Orthorhombic GdPtHg from first principles

The starting structure is that of CePtZn (P21/c), with Ce replaced by Gd, and Zn replaced by Hg.

VASP relaxed the atoms and the lattice in PBE+U, with PBE PAW potentials (Gd, Pt, Hg), a 520 eV cutoff, Gaussian smearing of 0.1 eV, U = 6 eV on Gd f and 4×7×3 k-points along the computed cell's own vectors. The spins are collinear and spin–orbit coupling is left out, so no moment has an orbital part. An atom's moment is the part within a sphere round it, so the atoms' moments needn't add up to the cell's. In a test, a search of spin orders like the one below ended with antiparallel spins for three in four known antiferromagnets, and with parallel ones for seven in eight ferromagnets.

Computing times, on virtual CPUs of a shared server
Method | k-points | Work | Runs | Total CPU time
PBE+U (VASP) | 4×7×3 | 1 cell of 12 atoms, relaxed | 7 | 43 h
A total includes any relaxation, mostly from another method's geometry, and further runs for band edges, spin states, other properties or references, whose cells and meshes can differ.

The PBE+U formation energy is against the pure elements, each relaxed by the same method, and has no fitted corrections. In a test on known compounds, such values lay typically 0.05 eV per atom from measured enthalpies, and over 0.18 in one case of ten. It doesn't show whether the crystal is stable against other compounds.

The crystal is orthorhombic, Pnma (No. 62), with a = 7.399 Å, b = 4.106 Å, c = 8.935 Å. These and the sites are of the conventional cell, and the computed one has 12 atoms.

Element | Site | Position | Spin moment in PBE+U (μB)
Gd | 4c | 0.0584, 1/4, 0.3129 | 6.93
Pt | 4c | 0.2203, 1/4, 0.6299 | −0.03
Hg | 4c | 0.1371, 1/4, 0.9384 | 0.00

Net spin moment of the 12-atom cell: PBE+U gives 29.00 μB
Formation energy: PBE+U gives −0.800 eV/atom
Volume: PBE+U gives 22.62 Å³ per atom

In PBE+U the state given has parallel spins, and no gap or one of under 0.1 eV. Its spins started with sizes of 7 μB on Gd. The crystal was first relaxed from a start with parallel spins, and two other patterns of signs were then tried at that geometry. The first state is the one given. The nearest other had antiparallel spins that cancel, and lay within 1 meV per atom of Gd of it, above or below. So small a difference leaves the true order open. The relaxation kept the symmetry of the atoms and their starting spins. Any distortions of under 0.02 Å were then averaged out.